Relaxed structures: PdSeS

In PdSeS, a fraction x of the Se atoms was replaced by Te. Every composition used one cell of 12 atoms with 4 of these sites, and the atoms and the lattice relaxed.

PdSeS (Pca21), relaxed in PBEsol (VASP):
{"group": "Pca2_1", "cell": {"a": 7.565, "b": 5.703, "c": 5.599}, "sites": [["Pd", "4a", 0.0043, 0.2413, 0.0053], ["S", "4a", 0.0847, 0.8667, 0.8876], ["Se", "4a", 0.094, 0.3654, 0.6071]]}

Pd4TeSe3S4 (P1), relaxed in PBEsol (VASP):
12
Lattice="7.6659 0.082 0.1048 -0.0528 -5.758 -0.012 -0.0648 -0.0113 -5.6421" pbc="T T T"
Pd 0.072 -1.371 -5.627
S 0.595 -4.979 -4.964
S 4.309 -0.756 -5.02
Te 4.564 -3.668 -3.42
Se 0.712 -2.086 -3.384
Pd 3.624 -1.359 -2.867
Pd -0.026 -4.347 -2.798
S 2.936 -4.985 -2.184
S 7.079 -0.654 -2.01
Se 3.04 -2.102 -0.615
Se 7.016 -3.521 -0.447
Pd 3.704 -4.377 -0.063

Pd4Te3SeS4 (P1), relaxed in PBEsol (VASP):
12
Lattice="8.0961 0.7913 0.655 -0.5296 -5.8594 0.0267 -0.4236 0.0365 -5.6996" pbc="T T T"
Pd -0.241 -1.001 -5.423
S 4.073 -0.705 -5.085
S 0.104 -4.773 -4.748
Te 4.158 -3.744 -3.485
Se 0.356 -1.831 -3.186
Pd 3.437 -1.33 -2.925
Pd -0.391 -4.088 -2.545
S 2.519 -5.005 -2.118
S 7.456 0.492 -1.158
Te 2.805 -2.053 -0.559
Pd 3.411 -4.459 -0.001
Te 7.074 -2.483 0.47

PdTeS (Pca21), relaxed in PBEsol (VASP):
{"group": "Pca2_1", "cell": {"a": 7.175, "b": 5.994, "c": 5.956}, "sites": [["Pd", "4a", 0.0143, 0.2342, 0.0124], ["S", "4a", 0.0927, 0.8727, 0.8774], ["Te", "4a", 0.1069, 0.3667, 0.6102]]}
